Relaxed structures from a DFT study of H on Ge's site in Ge (Fd-3m)

They can include metastable forms and reference structures, such as a clean host or a free molecule. Learned potentials proposed many of the starting structures, and made any amorphous part.

A periodic cell (Ge127H, charge -1), relaxed in r2SCAN with forces of up to 0.22 eV/Å left:
128
Lattice="11.353 -11.353 0 11.353 0 11.353 0 -11.353 11.353" pbc="T T T"
Ge 1.916 -0.447 2.047
Ge 10.903 -9.447 2.051
Ge 7.851 -6.433 2.111
Ge 4.921 -3.501 2.111
Ge 12.108 -13.41 3.53
Ge 9.292 -10.596 3.537
Ge 6.403 -7.805 3.545
Ge 3.548 -4.949 3.544
Ge 10.652 -6.41 4.943
Ge 7.796 -3.556 4.938
Ge 4.946 -0.701 4.944
Ge 10.635 -12.07 4.979
Ge 7.818 -9.224 4.969
Ge 13.513 -9.192 4.987
Ge 4.971 -6.382 4.96
Ge 2.13 -3.533 4.966
Ge 12.075 -16.317 6.393
Ge 9.227 -13.48 6.409
Ge 14.906 -13.476 6.387
Ge 6.388 -10.631 6.393
Ge 12.07 -10.632 6.378
Ge 3.554 -7.798 6.389
Ge 9.228 -7.797 6.388
Ge 6.387 -4.962 6.382
Ge 10.65 -14.907 7.816
Ge 7.801 -12.056 7.814
Ge 13.484 -12.052 7.806
Ge 4.942 -9.236 7.82
Ge 10.651 -9.219 7.807
Ge 16.341 -9.216 7.813
Ge 2.116 -6.414 7.823
Ge 7.802 -6.382 7.812
Ge 13.49 -6.363 7.814
Ge 10.638 -3.567 7.76
Ge 4.968 -3.549 7.813
Ge 7.786 -0.714 7.76
Ge 9.24 -16.332 9.241
Ge 14.904 -16.335 9.223
Ge 6.376 -13.466 9.239
Ge 12.075 -13.481 9.23
Ge 17.75 -13.478 9.22
Ge 9.224 -10.631 9.231
Ge 14.914 -10.64 9.227
Ge 6.371 -7.8 9.222
Ge 12.066 -7.792 9.228
Ge 9.226 -4.955 9.221
Ge 12.144 -19.234 9.301
Ge 3.474 -10.558 9.294
Ge 10.624 -0.728 10.544
Ge 10.674 -17.777 10.634
Ge 7.811 -14.895 10.641
Ge 13.489 -14.911 10.645
Ge 10.649 -12.057 10.64
Ge 16.335 -12.058 10.646
Ge 4.931 -12.029 10.628
Ge 7.795 -9.216 10.645
Ge 13.491 -9.215 10.639
Ge 19.199 -9.229 10.638
Ge 10.648 -6.37 10.645
Ge 16.328 -6.377 10.636
Ge 13.476 -3.506 10.64
Ge 4.955 -6.398 10.662
Ge 7.832 -3.519 10.655
Ge 1.893 -9.47 10.929
H 0.289 -11.058 11.135
Ge 14.844 -19.214 11.993
Ge 17.747 -16.31 12.043
Ge 9.356 -19.27 12.076
Ge 6.392 -16.314 12.053
Ge 12.077 -16.344 12.067
Ge 9.23 -13.476 12.067
Ge 14.912 -13.484 12.06
Ge 20.616 -13.439 12.061
Ge 3.441 -13.349 12.072
Ge 6.362 -10.629 12.065
Ge 12.069 -10.635 12.062
Ge 17.765 -10.639 12.062
Ge 9.222 -7.792 12.06
Ge 14.909 -7.796 12.063
Ge 12.066 -4.94 12.062
Ge 13.514 -17.762 13.474
Ge 10.657 -14.908 13.469
Ge 16.34 -14.896 13.479
Ge 13.492 -12.06 13.475
Ge 7.798 -12.049 13.467
Ge 19.2 -12.03 13.497
Ge 4.944 -9.191 13.474
Ge 10.645 -9.213 13.475
Ge 16.334 -9.219 13.472
Ge 7.81 -6.365 13.478
Ge 13.485 -6.372 13.473
Ge 10.673 -3.504 13.494
Ge 14.866 -21.987 14.874
Ge 12.071 -19.197 14.871
Ge 17.742 -19.148 14.891
Ge 9.234 -16.335 14.881
Ge 14.911 -16.317 14.892
Ge 20.592 -16.295 14.889
Ge 6.372 -13.471 14.88
Ge 12.069 -13.482 14.894
Ge 17.764 -13.467 14.889
Ge 9.223 -10.637 14.893
Ge 14.912 -10.638 14.896
Ge 12.068 -7.794 14.897
Ge 16.332 -17.728 16.319
Ge 13.496 -14.896 16.313
Ge 19.169 -14.89 16.321
Ge 10.652 -12.054 16.306
Ge 16.339 -12.056 16.311
Ge 7.812 -9.209 16.312
Ge 13.49 -9.216 16.314
Ge 10.65 -6.366 16.312
Ge 17.724 -21.99 17.709
Ge 20.596 -19.151 17.735
Ge 12.068 -16.337 17.709
Ge 17.749 -16.31 17.742
Ge 9.218 -13.488 17.703
Ge 14.907 -13.464 17.734
Ge 12.069 -10.638 17.736
Ge 14.922 -19.136 17.765
Ge 19.174 -17.732 19.156
Ge 16.327 -14.885 19.156
Ge 13.509 -12.033 19.168
Ge 10.674 -9.197 19.168
Ge 20.557 -22.004 20.509
Ge 12.056 -13.502 20.511
Ge 17.766 -19.153 20.586
Ge 14.906 -16.291 20.587

A periodic cell (Ge127H, charge -2, net moment 1 μB), relaxed in r2SCAN with forces of up to 0.16 eV/Å left:
128
Lattice="11.353 -11.353 0 11.353 0 11.353 0 -11.353 11.353" pbc="T T T"
Ge 10.842 -9.428 1.957
Ge 1.917 -0.506 1.951
Ge 7.828 -6.404 2.117
Ge 4.947 -3.525 2.116
Ge 12.116 -13.419 3.495
Ge 9.287 -10.59 3.497
Ge 6.394 -7.803 3.545
Ge 3.548 -4.96 3.545
Ge 10.642 -12.064 4.933
Ge 7.827 -9.232 4.946
Ge 13.485 -9.224 4.936
Ge 2.121 -3.526 4.945
Ge 4.969 -6.384 4.965
Ge 10.651 -6.397 4.961
Ge 7.81 -3.543 4.971
Ge 4.956 -0.702 4.96
Ge 12.07 -16.309 6.371
Ge 9.233 -13.473 6.374
Ge 14.905 -13.488 6.386
Ge 6.397 -10.635 6.371
Ge 12.062 -10.644 6.365
Ge 3.55 -7.803 6.391
Ge 9.218 -7.801 6.386
Ge 6.387 -4.966 6.393
Ge 10.642 -14.902 7.795
Ge 7.804 -12.063 7.795
Ge 13.479 -12.06 7.796
Ge 4.971 -9.234 7.8
Ge 10.645 -9.227 7.795
Ge 16.324 -9.222 7.799
Ge 2.119 -6.381 7.8
Ge 7.805 -6.384 7.819
Ge 13.484 -6.383 7.799
Ge 4.969 -3.548 7.818
Ge 10.663 -3.523 7.829
Ge 7.83 -0.688 7.829
Ge 12.074 -19.164 9.218
Ge 9.228 -16.325 9.222
Ge 14.899 -16.331 9.23
Ge 6.378 -13.475 9.222
Ge 12.065 -13.485 9.222
Ge 17.755 -13.482 9.23
Ge 3.54 -10.63 9.218
Ge 9.221 -10.641 9.222
Ge 14.903 -10.647 9.223
Ge 6.374 -7.806 9.23
Ge 12.059 -7.804 9.223
Ge 9.224 -4.951 9.231
Ge 10.634 -17.762 10.64
Ge 7.805 -14.899 10.631
Ge 13.478 -14.908 10.646
Ge 4.939 -12.071 10.64
Ge 10.642 -12.064 10.639
Ge 16.332 -12.058 10.645
Ge 7.797 -9.229 10.645
Ge 13.482 -9.224 10.64
Ge 19.192 -9.225 10.632
Ge 10.647 -6.377 10.644
Ge 16.323 -6.385 10.634
Ge 13.483 -3.517 10.634
Ge 2.039 -9.312 10.657
Ge 4.925 -6.427 10.666
Ge 7.828 -3.524 10.669
Ge 10.864 -0.49 10.854
H 0.89 -10.46 11.046
Ge 17.729 -16.329 12.046
Ge 20.647 -13.413 12.018
Ge 9.291 -19.23 12.1
Ge 14.833 -19.225 12.069
Ge 6.388 -16.318 12.059
Ge 12.061 -16.341 12.062
Ge 9.221 -13.483 12.065
Ge 14.906 -13.484 12.061
Ge 3.472 -13.414 12.102
Ge 6.362 -10.645 12.062
Ge 12.062 -10.644 12.067
Ge 17.766 -10.643 12.063
Ge 9.22 -7.802 12.061
Ge 14.904 -7.804 12.065
Ge 12.061 -4.943 12.062
Ge 13.453 -17.776 13.501
Ge 10.646 -14.908 13.475
Ge 16.323 -14.907 13.48
Ge 7.795 -12.06 13.475
Ge 13.486 -12.064 13.482
Ge 19.2 -12.057 13.482
Ge 4.928 -9.254 13.502
Ge 10.641 -9.221 13.482
Ge 16.33 -9.228 13.472
Ge 7.797 -6.384 13.479
Ge 13.478 -6.377 13.471
Ge 10.648 -3.508 13.481
Ge 14.83 -22.069 14.861
Ge 11.995 -19.227 14.864
Ge 17.725 -19.17 14.887
Ge 9.224 -16.326 14.904
Ge 14.889 -16.332 14.887
Ge 20.586 -16.309 14.882
Ge 6.379 -13.483 14.904
Ge 12.059 -13.483 14.903
Ge 17.752 -13.471 14.884
Ge 9.221 -10.648 14.902
Ge 14.905 -10.638 14.903
Ge 12.067 -7.801 14.902
Ge 16.313 -17.746 16.311
Ge 13.48 -14.91 16.315
Ge 19.161 -14.898 16.308
Ge 10.646 -12.059 16.327
Ge 16.326 -12.066 16.313
Ge 7.795 -9.225 16.315
Ge 13.478 -9.227 16.325
Ge 10.639 -6.38 16.313
Ge 17.74 -22.008 17.744
Ge 14.89 -19.169 17.732
Ge 20.578 -19.164 17.733
Ge 12.052 -16.318 17.746
Ge 17.738 -16.321 17.726
Ge 14.895 -13.48 17.733
Ge 9.226 -13.48 17.755
Ge 12.063 -10.643 17.76
Ge 19.157 -17.74 19.148
Ge 16.319 -14.902 19.148
Ge 13.477 -12.082 19.173
Ge 10.624 -9.228 19.173
Ge 20.64 -22.048 20.642
Ge 17.748 -19.165 20.58
Ge 14.895 -16.313 20.58
Ge 12.014 -13.421 20.643

A periodic cell (Ge53H, charge +1), relaxed in HSE06:
54
Lattice="8.5147 -8.5147 0 8.5147 0 8.5147 0 -8.5147 8.5147" pbc="T T T"
Ge 7.681 -6.337 2.238
Ge 4.97 -3.544 2.178
Ge 2.192 -0.839 2.251
Ge 3.532 -4.981 3.543
Ge 9.163 -10.685 3.571
Ge 6.342 -7.86 3.571
Ge 7.785 -9.241 4.992
Ge 4.957 -6.37 4.973
Ge 10.628 -6.401 4.987
Ge 2.145 -3.557 4.974
Ge 7.782 -3.526 5.005
Ge 4.989 -0.731 5.006
Ge 9.218 -13.48 6.372
Ge 6.364 -10.665 6.398
Ge 12.05 -10.642 6.4
Ge 3.549 -7.808 6.37
Ge 9.209 -7.82 6.398
Ge 6.387 -4.979 6.399
Ge 7.816 -12.059 7.794
Ge 4.971 -9.212 7.792
Ge 10.632 -9.227 7.809
Ge 2.132 -6.385 7.756
Ge 7.802 -6.398 7.808
Ge 13.448 -6.398 7.803
Ge 4.944 -3.571 7.796
Ge 10.629 -3.58 7.805
Ge 7.852 -0.653 7.928
H 9.679 -15.867 8.532
Ge 6.374 -13.482 9.181
Ge 12.033 -13.511 9.218
Ge 3.548 -10.654 9.179
Ge 14.89 -10.652 9.204
Ge 9.216 -10.646 9.232
Ge 6.384 -7.813 9.232
Ge 12.049 -7.817 9.239
Ge 9.21 -4.981 9.239
Ge 10.64 -12.066 10.626
Ge 13.454 -9.259 10.63
Ge 7.812 -9.217 10.638
Ge 4.964 -6.39 10.626
Ge 10.628 -6.401 10.639
Ge 7.768 -3.575 10.629
Ge 12.062 -16.295 12.071
Ge 9.249 -13.488 12.065
Ge 14.879 -13.496 12.072
Ge 12.048 -10.665 12.072
Ge 6.404 -10.625 12.073
Ge 9.22 -7.809 12.076
Ge 13.47 -12.073 13.476
Ge 10.645 -9.229 13.473
Ge 7.8 -6.386 13.474
Ge 12.056 -13.486 14.897
Ge 14.937 -16.298 14.952
Ge 9.248 -10.604 14.954

A periodic cell (Ge53H, net moment 1 μB), relaxed in HSE06:
54
Lattice="8.5147 -8.5147 0 8.5147 0 8.5147 0 -8.5147 8.5147" pbc="T T T"
Ge 7.796 -6.443 2.134
Ge 2.068 -0.71 2.131
Ge 4.972 -3.543 2.154
Ge 9.196 -10.66 3.54
Ge 6.366 -7.832 3.543
Ge 3.538 -4.976 3.535
Ge 7.785 -9.244 4.97
Ge 4.971 -6.373 4.961
Ge 10.633 -6.399 4.967
Ge 2.141 -3.543 4.959
Ge 7.801 -3.52 5.007
Ge 4.993 -0.713 5.005
Ge 9.226 -13.473 6.357
Ge 6.365 -10.663 6.388
Ge 12.062 -10.647 6.394
Ge 3.556 -7.801 6.358
Ge 9.21 -7.82 6.385
Ge 6.384 -4.968 6.395
Ge 7.811 -12.066 7.789
Ge 4.963 -9.22 7.79
Ge 10.635 -9.229 7.803
Ge 2.143 -6.373 7.753
Ge 7.802 -6.396 7.804
Ge 13.462 -6.403 7.791
Ge 4.958 -3.557 7.816
Ge 10.627 -3.567 7.795
Ge 7.962 -0.546 8.043
H 1.173 -7.344 8.499
Ge 6.397 -13.513 9.186
Ge 12.042 -13.504 9.221
Ge 9.218 -10.65 9.228
Ge 3.517 -10.631 9.189
Ge 14.923 -10.623 9.18
Ge 6.378 -7.811 9.228
Ge 12.056 -7.819 9.236
Ge 9.211 -4.975 9.237
Ge 10.63 -12.079 10.637
Ge 13.469 -9.262 10.631
Ge 7.807 -9.222 10.638
Ge 4.949 -6.403 10.64
Ge 10.627 -6.404 10.64
Ge 7.768 -3.562 10.631
Ge 12.043 -16.339 12.06
Ge 9.213 -13.504 12.059
Ge 14.884 -13.502 12.063
Ge 12.044 -10.66 12.064
Ge 6.396 -10.634 12.075
Ge 9.217 -7.812 12.083
Ge 13.468 -12.077 13.469
Ge 10.633 -9.243 13.489
Ge 7.784 -6.399 13.49
Ge 12.052 -13.491 14.893
Ge 14.952 -16.344 14.976
Ge 9.207 -10.59 14.979

A periodic cell (Ge53H, charge -1), relaxed in HSE06:
54
Lattice="8.5147 -8.5147 0 8.5147 0 8.5147 0 -8.5147 8.5147" pbc="T T T"
Ge 7.998 -6.536 2.049
Ge 1.997 -0.533 2.065
Ge 4.951 -3.562 2.152
Ge 9.281 -10.597 3.562
Ge 6.434 -7.735 3.559
Ge 3.539 -4.973 3.59
Ge 7.812 -9.212 4.975
Ge 4.929 -6.412 5.029
Ge 10.665 -6.361 4.989
Ge 2.102 -3.588 5.032
Ge 7.785 -3.586 4.959
Ge 4.93 -0.729 4.964
Ge 12.061 -10.664 6.417
Ge 6.402 -10.627 6.405
Ge 9.235 -7.792 6.404
Ge 6.363 -4.965 6.416
Ge 9.29 -13.569 6.523
Ge 3.462 -7.732 6.517
Ge 7.826 -12.068 7.814
Ge 4.961 -9.202 7.808
Ge 10.646 -9.222 7.826
Ge 7.804 -6.381 7.825
Ge 13.499 -6.392 7.814
Ge 10.636 -3.534 7.811
Ge 7.784 -0.732 7.753
Ge 4.962 -3.551 7.868
Ge 1.85 -6.671 8.198
H 0.295 -8.225 8.381
Ge 6.457 -13.534 9.232
Ge 12.002 -13.536 9.183
Ge 3.495 -10.574 9.224
Ge 14.924 -10.616 9.249
Ge 12.074 -7.803 9.249
Ge 9.225 -4.955 9.249
Ge 9.235 -10.648 9.261
Ge 6.377 -7.793 9.259
Ge 10.681 -12.063 10.661
Ge 7.813 -9.213 10.662
Ge 13.52 -9.189 10.678
Ge 10.642 -6.387 10.662
Ge 4.963 -6.345 10.659
Ge 7.834 -3.511 10.675
Ge 12.042 -16.315 12.049
Ge 9.225 -13.507 12.042
Ge 14.924 -13.464 12.079
Ge 6.381 -10.648 12.063
Ge 12.08 -10.616 12.078
Ge 9.226 -7.801 12.106
Ge 13.5 -12.042 13.492
Ge 10.676 -9.2 13.525
Ge 7.827 -6.353 13.525
Ge 14.876 -16.335 14.865
Ge 12.087 -13.46 14.927
Ge 9.21 -10.671 14.862

A periodic cell (Ge53H, charge -2, net moment 1 μB), relaxed in HSE06:
54
Lattice="8.5147 -8.5147 0 8.5147 0 8.5147 0 -8.5147 8.5147" pbc="T T T"
Ge 8.017 -6.544 1.956
Ge 1.981 -0.513 1.971
Ge 4.951 -3.563 2.15
Ge 9.319 -10.575 3.546
Ge 6.458 -7.698 3.54
Ge 3.544 -4.971 3.612
Ge 7.823 -9.201 4.945
Ge 4.934 -6.429 5.029
Ge 10.655 -6.373 4.962
Ge 2.087 -3.583 5.031
Ge 7.797 -3.589 4.963
Ge 4.929 -0.717 4.967
Ge 12.06 -10.664 6.422
Ge 6.414 -10.613 6.395
Ge 9.235 -7.793 6.406
Ge 6.362 -4.967 6.421
Ge 9.289 -13.565 6.54
Ge 3.462 -7.733 6.537
Ge 7.808 -12.068 7.81
Ge 4.956 -9.219 7.806
Ge 10.646 -9.222 7.831
Ge 7.803 -6.383 7.831
Ge 13.503 -6.373 7.817
Ge 10.655 -3.531 7.815
Ge 7.785 -0.734 7.752
Ge 4.958 -3.554 7.872
Ge 1.838 -6.674 8.201
H 0.3 -8.226 8.384
Ge 11.996 -13.541 9.2
Ge 6.442 -13.515 9.272
Ge 9.227 -10.653 9.263
Ge 3.514 -10.591 9.266
Ge 14.925 -10.617 9.258
Ge 6.371 -7.8 9.262
Ge 12.08 -7.798 9.251
Ge 9.229 -4.951 9.251
Ge 10.667 -12.071 10.672
Ge 7.809 -9.216 10.67
Ge 13.53 -9.179 10.686
Ge 4.953 -6.36 10.671
Ge 10.648 -6.381 10.667
Ge 7.846 -3.502 10.684
Ge 12.021 -16.355 12.038
Ge 9.188 -13.526 12.032
Ge 14.925 -13.466 12.076
Ge 6.377 -10.652 12.082
Ge 12.079 -10.615 12.076
Ge 9.229 -7.799 12.113
Ge 13.501 -12.041 13.491
Ge 10.68 -9.201 13.529
Ge 7.826 -6.348 13.529
Ge 14.876 -16.331 14.879
Ge 12.075 -13.472 14.915
Ge 9.214 -10.673 14.875

A periodic cell (Ge53H, charge -3), relaxed in HSE06:
54
Lattice="8.5147 -8.5147 0 8.5147 0 8.5147 0 -8.5147 8.5147" pbc="T T T"
Ge 1.888 -0.48 1.805
Ge 7.708 -6.257 2.186
Ge 4.902 -3.511 2.152
Ge 9.352 -10.607 3.461
Ge 6.382 -7.827 3.548
Ge 3.539 -4.996 3.594
Ge 7.856 -9.266 4.9
Ge 10.664 -6.441 4.91
Ge 4.941 -6.453 5.009
Ge 2.077 -3.599 4.999
Ge 7.831 -3.525 5.036
Ge 4.979 -0.682 4.998
Ge 6.423 -10.676 6.345
Ge 12.091 -10.702 6.384
Ge 9.227 -7.826 6.376
Ge 6.369 -4.984 6.408
Ge 9.298 -13.632 6.481
Ge 3.484 -7.831 6.462
Ge 7.829 -12.119 7.764
Ge 4.962 -9.297 7.771
Ge 10.659 -9.26 7.783
Ge 7.805 -6.415 7.811
Ge 13.522 -6.423 7.769
Ge 10.685 -3.567 7.776
Ge 4.961 -3.583 7.876
Ge 1.814 -6.835 8.068
Ge 8.197 -0.425 8.055
Ge 11.963 -13.652 9.097
Ge 15.04 -10.58 9.086
Ge 6.309 -13.417 9.237
Ge 9.225 -10.68 9.221
Ge 6.362 -7.85 9.223
Ge 12.083 -7.825 9.218
Ge 9.242 -4.973 9.223
Ge 3.472 -10.597 9.28
H 8.599 -15.493 9.693
Ge 10.673 -12.136 10.583
Ge 7.806 -9.253 10.646
Ge 13.545 -9.271 10.575
Ge 4.913 -6.425 10.625
Ge 10.648 -6.417 10.645
Ge 7.824 -3.516 10.62
Ge 11.999 -16.455 11.985
Ge 14.928 -13.526 11.994
Ge 12.089 -10.681 12.001
Ge 9.228 -13.45 12.104
Ge 6.381 -10.654 12.111
Ge 9.233 -7.84 12.095
Ge 13.511 -12.107 13.424
Ge 10.683 -9.291 13.47
Ge 7.794 -6.398 13.493
Ge 12.082 -13.529 14.866
Ge 15.014 -16.414 14.987
Ge 9.22 -10.596 14.99

A periodic cell (Ge53H, charge +1), relaxed in DD-RSH-CAM:
54
Lattice="8.5147 -8.5147 0 8.5147 0 8.5147 0 -8.5147 8.5147" pbc="T T T"
Ge 7.721 -6.378 2.198
Ge 4.971 -3.543 2.171
Ge 2.15 -0.798 2.21
Ge 3.534 -4.979 3.543
Ge 9.168 -10.674 3.559
Ge 6.353 -7.856 3.559
Ge 7.786 -9.241 4.989
Ge 4.96 -6.376 4.971
Ge 10.628 -6.401 4.981
Ge 2.139 -3.555 4.972
Ge 7.792 -3.523 5.007
Ge 4.991 -0.721 5.008
Ge 9.221 -13.487 6.378
Ge 6.365 -10.664 6.4
Ge 12.054 -10.642 6.398
Ge 3.542 -7.805 6.376
Ge 9.21 -7.82 6.396
Ge 6.387 -4.976 6.397
Ge 7.816 -12.062 7.796
Ge 4.968 -9.213 7.794
Ge 10.632 -9.228 7.808
Ge 2.11 -6.408 7.781
Ge 7.801 -6.397 7.807
Ge 13.452 -6.398 7.804
Ge 4.946 -3.569 7.804
Ge 10.628 -3.575 7.805
Ge 7.887 -0.619 7.966
H 9.651 -15.894 8.553
Ge 6.384 -13.492 9.189
Ge 12.026 -13.518 9.216
Ge 3.537 -10.644 9.186
Ge 9.217 -10.646 9.232
Ge 14.903 -10.64 9.196
Ge 6.383 -7.813 9.232
Ge 12.051 -7.817 9.238
Ge 9.21 -4.979 9.238
Ge 10.638 -12.069 10.627
Ge 13.458 -9.259 10.629
Ge 7.811 -9.218 10.639
Ge 4.961 -6.392 10.627
Ge 10.629 -6.4 10.639
Ge 7.768 -3.571 10.627
Ge 12.052 -16.304 12.061
Ge 9.24 -13.498 12.055
Ge 14.879 -13.496 12.071
Ge 12.048 -10.665 12.07
Ge 6.403 -10.625 12.076
Ge 9.22 -7.809 12.077
Ge 13.47 -12.073 13.477
Ge 10.643 -9.229 13.476
Ge 7.799 -6.387 13.477
Ge 12.054 -13.488 14.897
Ge 14.951 -16.305 14.966
Ge 9.241 -10.589 14.968

A periodic cell (Ge53H, net moment 1 μB), relaxed in DD-RSH-CAM:
54
Lattice="8.5147 -8.5147 0 8.5147 0 8.5147 0 -8.5147 8.5147" pbc="T T T"
Ge 7.837 -6.485 2.089
Ge 4.973 -3.542 2.146
Ge 2.026 -0.67 2.086
Ge 9.204 -10.646 3.525
Ge 6.38 -7.823 3.528
Ge 3.54 -4.974 3.535
Ge 7.785 -9.244 4.965
Ge 4.974 -6.378 4.959
Ge 10.632 -6.4 4.958
Ge 2.135 -3.54 4.957
Ge 7.812 -3.517 5.01
Ge 4.995 -0.702 5.008
Ge 9.228 -13.479 6.363
Ge 6.367 -10.661 6.389
Ge 12.066 -10.647 6.392
Ge 3.549 -7.798 6.364
Ge 9.21 -7.82 6.381
Ge 6.384 -4.964 6.393
Ge 7.809 -12.071 7.793
Ge 4.958 -9.221 7.793
Ge 10.636 -9.229 7.802
Ge 2.122 -6.394 7.776
Ge 7.801 -6.396 7.803
Ge 13.469 -6.404 7.791
Ge 4.961 -3.554 7.824
Ge 10.626 -3.561 7.795
Ge 8 -0.508 8.088
H 9.662 -15.884 8.52
Ge 6.407 -13.525 9.197
Ge 12.036 -13.51 9.219
Ge 9.219 -10.652 9.228
Ge 3.504 -10.62 9.2
Ge 14.939 -10.607 9.169
Ge 6.376 -7.811 9.228
Ge 12.059 -7.819 9.235
Ge 9.211 -4.972 9.236
Ge 10.626 -12.084 10.64
Ge 13.476 -9.261 10.629
Ge 7.806 -9.223 10.64
Ge 4.944 -6.407 10.642
Ge 10.627 -6.403 10.639
Ge 7.768 -3.556 10.63
Ge 12.029 -16.353 12.047
Ge 9.198 -13.517 12.046
Ge 14.885 -13.503 12.062
Ge 12.043 -10.659 12.062
Ge 6.395 -10.635 12.078
Ge 9.217 -7.812 12.084
Ge 13.468 -12.077 13.47
Ge 10.63 -9.246 13.495
Ge 7.782 -6.403 13.496
Ge 12.05 -13.494 14.893
Ge 14.969 -16.357 14.995
Ge 9.194 -10.573 14.997

A periodic cell (Ge53H, charge -1), relaxed in DD-RSH-CAM:
54
Lattice="8.5147 -8.5147 0 8.5147 0 8.5147 0 -8.5147 8.5147" pbc="T T T"
Ge 8.012 -6.558 2.021
Ge 1.973 -0.517 2.036
Ge 4.95 -3.563 2.145
Ge 9.293 -10.589 3.555
Ge 6.442 -7.723 3.551
Ge 3.54 -4.971 3.591
Ge 7.813 -9.211 4.968
Ge 4.926 -6.418 5.03
Ge 10.666 -6.36 4.984
Ge 2.096 -3.591 5.034
Ge 7.788 -3.589 4.957
Ge 4.927 -0.726 4.962
Ge 12.06 -10.667 6.416
Ge 6.404 -10.624 6.406
Ge 9.236 -7.791 6.4
Ge 6.36 -4.965 6.415
Ge 9.301 -13.579 6.535
Ge 3.452 -7.721 6.529
Ge 7.826 -12.073 7.814
Ge 4.955 -9.201 7.809
Ge 10.646 -9.223 7.826
Ge 7.804 -6.381 7.825
Ge 13.505 -6.39 7.817
Ge 10.638 -3.529 7.814
Ge 7.8 -0.716 7.773
Ge 4.96 -3.553 7.875
Ge 1.83 -6.691 8.217
H 0.318 -8.204 8.393
Ge 6.464 -13.539 9.242
Ge 11.989 -13.549 9.172
Ge 3.49 -10.568 9.235
Ge 14.928 -10.612 9.248
Ge 12.076 -7.803 9.248
Ge 9.225 -4.954 9.248
Ge 9.235 -10.651 9.26
Ge 6.374 -7.792 9.259
Ge 10.681 -12.07 10.662
Ge 7.813 -9.213 10.662
Ge 13.525 -9.185 10.681
Ge 10.642 -6.386 10.662
Ge 4.956 -6.345 10.659
Ge 7.838 -3.506 10.678
Ge 12.03 -16.325 12.036
Ge 9.215 -13.519 12.03
Ge 14.925 -13.464 12.077
Ge 6.379 -10.65 12.062
Ge 12.08 -10.614 12.076
Ge 9.226 -7.801 12.108
Ge 13.501 -12.041 13.493
Ge 10.678 -9.197 13.531
Ge 7.83 -6.35 13.531
Ge 14.88 -16.339 14.869
Ge 12.086 -13.461 14.929
Ge 9.206 -10.667 14.866

A periodic cell (Ge53H, charge -2, net moment 1 μB), relaxed in DD-RSH-CAM:
54
Lattice="8.5147 -8.5147 0 8.5147 0 8.5147 0 -8.5147 8.5147" pbc="T T T"
Ge 8.029 -6.565 1.931
Ge 1.959 -0.499 1.945
Ge 4.95 -3.565 2.146
Ge 9.331 -10.567 3.539
Ge 6.467 -7.687 3.533
Ge 3.544 -4.97 3.614
Ge 7.825 -9.199 4.938
Ge 4.931 -6.436 5.03
Ge 10.655 -6.373 4.956
Ge 2.08 -3.585 5.033
Ge 7.8 -3.592 4.962
Ge 4.926 -0.713 4.966
Ge 12.059 -10.668 6.421
Ge 6.416 -10.609 6.395
Ge 9.235 -7.792 6.404
Ge 6.358 -4.968 6.42
Ge 3.452 -7.722 6.548
Ge 9.299 -13.575 6.551
Ge 7.808 -12.072 7.809
Ge 4.951 -9.218 7.806
Ge 10.646 -9.223 7.831
Ge 7.802 -6.383 7.83
Ge 13.508 -6.372 7.819
Ge 10.656 -3.527 7.817
Ge 7.801 -0.719 7.772
Ge 4.956 -3.557 7.878
Ge 1.819 -6.693 8.219
H 0.321 -8.206 8.394
Ge 11.985 -13.553 9.189
Ge 6.449 -13.52 9.279
Ge 9.228 -10.656 9.263
Ge 3.508 -10.585 9.275
Ge 14.928 -10.614 9.258
Ge 6.368 -7.8 9.262
Ge 12.082 -7.798 9.251
Ge 9.229 -4.949 9.251
Ge 10.667 -12.078 10.672
Ge 7.809 -9.216 10.67
Ge 13.535 -9.175 10.689
Ge 4.946 -6.36 10.671
Ge 10.649 -6.38 10.668
Ge 7.85 -3.497 10.688
Ge 12.01 -16.365 12.026
Ge 9.179 -13.538 12.02
Ge 14.926 -13.467 12.074
Ge 6.375 -10.653 12.083
Ge 12.078 -10.613 12.074
Ge 9.229 -7.799 12.115
Ge 13.502 -12.04 13.491
Ge 10.683 -9.198 13.535
Ge 7.829 -6.346 13.534
Ge 14.881 -16.334 14.883
Ge 12.075 -13.473 14.915
Ge 9.211 -10.668 14.879

A periodic cell (Ge53H, charge -3), relaxed in DD-RSH-CAM:
54
Lattice="8.5147 -8.5147 0 8.5147 0 8.5147 0 -8.5147 8.5147" pbc="T T T"
Ge 1.877 -0.468 1.794
Ge 7.698 -6.251 2.193
Ge 4.899 -3.509 2.156
Ge 9.361 -10.603 3.457
Ge 6.38 -7.833 3.551
Ge 3.539 -4.999 3.594
Ge 7.861 -9.268 4.899
Ge 10.665 -6.445 4.91
Ge 4.941 -6.452 5.012
Ge 2.076 -3.602 4.999
Ge 7.83 -3.526 5.039
Ge 4.982 -0.681 4.999
Ge 6.424 -10.677 6.341
Ge 12.092 -10.704 6.382
Ge 9.226 -7.825 6.378
Ge 6.367 -4.983 6.411
Ge 9.302 -13.638 6.489
Ge 3.484 -7.833 6.465
Ge 7.831 -12.116 7.762
Ge 4.965 -9.299 7.773
Ge 10.66 -9.26 7.781
Ge 7.804 -6.414 7.813
Ge 13.52 -6.425 7.768
Ge 10.686 -3.57 7.778
Ge 4.959 -3.582 7.88
Ge 1.808 -6.848 8.074
Ge 8.21 -0.416 8.063
Ge 11.955 -13.658 9.09
Ge 15.046 -10.573 9.078
Ge 6.305 -13.412 9.231
Ge 9.225 -10.678 9.221
Ge 6.361 -7.848 9.225
Ge 12.081 -7.826 9.219
Ge 9.24 -4.972 9.225
Ge 3.468 -10.593 9.281
H 8.608 -15.501 9.678
Ge 10.675 -12.136 10.579
Ge 7.806 -9.252 10.646
Ge 13.546 -9.274 10.571
Ge 4.908 -6.426 10.624
Ge 10.646 -6.417 10.644
Ge 7.825 -3.509 10.62
Ge 11.994 -16.461 11.982
Ge 14.927 -13.525 11.991
Ge 12.09 -10.681 12
Ge 9.234 -13.449 12.106
Ge 6.383 -10.655 12.112
Ge 9.231 -7.837 12.096
Ge 13.511 -12.106 13.422
Ge 10.681 -9.29 13.469
Ge 7.793 -6.396 13.495
Ge 12.083 -13.529 14.863
Ge 15.019 -16.417 14.994
Ge 9.222 -10.594 14.995
